Orthorhombic Tb2FeGe4 from first principles

The starting structure is that of Hf2CuSi4 (Cmcm), with Hf replaced by Tb, Cu replaced by Fe, and Si replaced by Ge.

VASP relaxed the atoms and the lattice in PBE, with PBE PAW potentials (Fe_pv, Ge_d, Tb_3), a 520 eV cutoff, Gaussian smearing of 0.1 eV and 7×7×1 k-points along the computed cell's own vectors. The spins are collinear and spin–orbit coupling is left out, so no moment has an orbital part. An atom's moment is the part within a sphere round it, so the atoms' moments needn't add up to the cell's. In a test, such moments on V to Ni lay typically 0.2 to 0.4 μB from measured ordered moments. In a test, a search of spin orders like the one below ended with antiparallel spins for three in four known antiferromagnets, and with parallel ones for seven in eight ferromagnets.

Computing times, on virtual CPUs of a shared Intel Xeon server
Method | k-points | Work | Runs | Total CPU time
PBE (VASP) | 7×7×1 | 1 cell of 28 atoms, relaxed | 10 | 33 h
A total includes any relaxation, mostly from another method's geometry, and further runs for band edges, spin states, other properties or references, whose cells and meshes can differ.

The 4f electrons of Tb are frozen in the core, as in Tb³⁺, so no computed moment includes theirs. By Hund's rules the free ion has 9 μB, from spin and orbit together, and a crystal's field can lower that. The PBE formation energy is against the pure elements, each relaxed by the same method, and has no fitted corrections. In a test on known compounds, such values lay typically 0.05 eV per atom from measured enthalpies, and over 0.18 in one case of ten. It doesn't show whether the crystal is stable against other compounds.

The crystal is orthorhombic (Cmcm). Its 28-atom cell in JSON:
{"lattice_angstrom": [[0.0, 0.0, -3.9105], [-3.9752, 0.0, 0.0], [0.0, 36.066, 0.0]], "species": ["Fe", "Fe", "Fe", "Fe", "Ge", "Ge", "Ge", "Ge", "Ge", "Ge", "Ge", "Ge", "Ge", "Ge", "Ge", "Ge", "Ge", "Ge", "Ge", "Ge", "Tb", "Tb", "Tb", "Tb", "Tb", "Tb", "Tb", "Tb"], "fractional": [[0.75, 0.5, 0.2496], [0.25, 0.0, 0.2504], [0.75, 0.0, 0.7496], [0.25, 0.5, 0.7504], [0.75, 0.0, 0.4773], [0.25, 0.5, 0.0227], [0.75, 0.5, 0.114], [0.25, 0.0, 0.386], [0.75, 0.5, 0.3847], [0.25, 0.0, 0.1153], [0.75, 0.0, 0.2117], [0.25, 0.5, 0.2883], [0.75, 0.5, 0.9773], [0.25, 0.0, 0.5227], [0.75, 0.0, 0.614], [0.25, 0.5, 0.886], [0.75, 0.0, 0.8847], [0.25, 0.5, 0.6153], [0.75, 0.5, 0.7117], [0.25, 0.0, 0.7883], [0.75, 0.0, 0.0481], [0.25, 0.5, 0.4519], [0.75, 0.0, 0.3193], [0.25, 0.5, 0.1807], [0.75, 0.5, 0.5481], [0.25, 0.0, 0.9519], [0.75, 0.5, 0.8193], [0.25, 0.0, 0.6807]]}

Spin moments in μB, without the 4f electrons of Tb, in the same order of atoms:
PBE: 1.33 1.33 −1.33 −1.33 0.00 0.00 0.00 0.00 0.01 0.01 −0.07 −0.07 0.00 0.00 0.00 0.00 −0.01 −0.01 0.07 0.07 0.01 0.01 −0.05 −0.05 −0.01 −0.01 0.05 0.05

Property | Method and value
Net spin moment of the 28-atom cell, without the 4f electrons of Tb | PBE gives 0.00 μB
Formation energy | PBE gives −0.517 eV/atom
Volume | PBE gives 20.02 Å³ per atom

In PBE the state given has antiparallel spins that cancel, and no gap or one of under 0.1 eV. Its spins started with sizes of 3 μB on Fe. The cell was doubled to hold this order. The crystal was first relaxed from a start with parallel spins, and two other patterns of signs were then tried at that geometry. The lower lay 4 meV per atom of Fe below the first state, so it was relaxed in its turn and is the one given. The first had parallel spins, with a net moment of 5.03 μB for this cell. So small a difference leaves the true order open. The relaxation kept the symmetry of the atoms and their starting spins. Any distortions of under 0.02 Å were then averaged out.